Orthorhombic Co3AgCu4 from first principles

Co3AgCu4 was modelled from Ni3AgCu4 (Pmm2; itself made from Cu by substitution) by replacing Ni by Pt, then replacing Pt by Co.

Our DFT code relaxed the cell in PBEsol, with our DFT code's soft PAW datasets, plane waves to 420 eV, Gaussian smearing of 0.1 eV. That geometry also served for the hybrid HSE06 (our DFT code) and r2SCAN (VASP). A copy was also relaxed with the machine-learned potential SevenNet-l3i5.

Computing times, on virtual CPUs of a shared AMD EPYC server
Method | k-points | One run
PBEsol (our DFT code) | 14×5×7 | 3.1 min on 1 CPU
r2SCAN (VASP) | 14×5×7 | not given
HSE06 (our DFT code) | 11×4×6 | 2.2 min on 8 CPUs
SevenNet-l3i5 | n/a | under 1 s on 1 CPU
PBEsol+DMFT (w2dynamics) | 14×8×6 | not given
One run is the wall time to compute the 8-atom cell from scratch, at fixed geometry with those k-points, plus any analysis of its bands, orbitals and charges, which differs between methods. DMFT's k-points and times are for primitive cells, which can have fewer atoms, and one run covers its bands and all the iterations of its loop.

HSE06 tends to make a metal's bands too wide and its moments too large, so a GGA is often nearer to measurement. The density of states is a broadened average over interpolated bands, and can be 20% or more from the value at the Fermi level itself. Bulk Co3AgCu4 was computed with parallel spins. At its relaxed geometry under PBEsol, the lower of two antiparallel starts ends within 15 meV per magnetic atom, so the true order is left open.

The crystal is orthorhombic (Pmm2). Its primitive cell in fractional coordinates:
a, b, c = 2.553, 7.171, 5.115 Å; α, β, γ = 90°, 90°, 90°
Co 0 0 0.0221
Co 0.5 0.7695 0.2471
Co 0.5 0.2305 0.2471
Cu 0.5 0.2374 0.7419
Cu 0 0.5 0.4942
Cu 0.5 0.7625 0.7419
Cu 0 0 0.507
Ag 0 0.5 0.9987

At 0 K, SevenNet-l3i5 finds no imaginary vibration in a supercell of 64 atoms. In PBEsol it is unstable against its elements.

Formation energy (eV/atom): PBEsol gives 0.202, SevenNet-l3i5 gives 0.163
Spin moment per atom (μB): PBEsol gives 0.56, HSE06 gives 0.75, r2SCAN gives 0.68
Volume per atom (Å³): PBEsol gives 11.70, SevenNet-l3i5 gives 12.31
Bulk modulus (GPa): SevenNet-l3i5 gives 163
Density of states at E_F (states/eV per atom): PBEsol gives 0.77, HSE06 gives 0.24, r2SCAN gives 0.56

It has no band gap in PBEsol, and the states at the Fermi level are mainly Co d. It has none in HSE06 either. Dynamical mean-field theory (PBEsol+DMFT in w2dynamics; U = 7.3 eV and J = 0.88 eV on Co d) describes the paramagnet at 600 K. Such results depend on U and J. The paramagnet is a metal whose quasiparticles are damped, so its mass enhancement is rough. It has a mass enhancement of 2.8 and unscreened d moments of up to 1.1 μB.